Relaxed structures: SnGeSi6

One point defect at a time was put into SnGeSi6: Ge vacancy; Si-on-Ge antisite; Sn-on-Ge antisite. The perfect cell has 32 atoms. Its lattice was held, and the atoms relaxed.

A neutral Ge vacancy in SnGeSi6 (P-42m), 32-atom cell, relaxed in PBEsol (VASP):
{"group": "I-42m", "cell": {"a": 11.191, "c": 11.208}, "sites": [["Ge", "2b", 0, 0, 0.5], ["Ge", "4c", 0, 0.5, 0], ["Si", "8i", 0.0862, 0.0862, 0.8521], ["Si", "8i", 0.1333, 0.1333, 0.3796], ["Si", "16j", 0.0009, 0.2478, 0.2595], ["Si", "16j", 0.1174, 0.3731, 0.132], ["Sn", "8i", 0.222, 0.222, 0.9962]]}

A neutral Si-on-Ge antisite in SnGeSi6 (P-42m), 32-atom cell, relaxed in PBEsol (VASP):
{"group": "I-42m", "cell": {"a": 11.191, "c": 11.208}, "sites": [["Ge", "2b", 0, 0, 0.5], ["Ge", "4c", 0, 0.5, 0], ["Si", "2a", 0, 0, 0], ["Si", "8i", 0.1185, 0.1185, 0.8697], ["Si", "8i", 0.1208, 0.1208, 0.3676], ["Si", "16j", 0.0001, 0.2495, 0.2493], ["Si", "16j", 0.1205, 0.3791, 0.6326], ["Sn", "8i", 0.2495, 0.2495, 0.9999]]}

A neutral Sn-on-Ge antisite in SnGeSi6 (P-42m), 32-atom cell, relaxed in PBEsol (VASP):
{"group": "I-42m", "cell": {"a": 11.191, "c": 11.208}, "sites": [["Ge", "2b", 0, 0, 0.5], ["Ge", "4c", 0, 0.5, 0], ["Si", "8i", 0.1198, 0.1198, 0.3681], ["Si", "8i", 0.1271, 0.1271, 0.8594], ["Si", "16j", 0.0002, 0.2521, 0.7472], ["Si", "16j", 0.1188, 0.3793, 0.1313], ["Sn", "2a", 0, 0, 0], ["Sn", "8i", 0.2487, 0.2487, 0.5004]]}
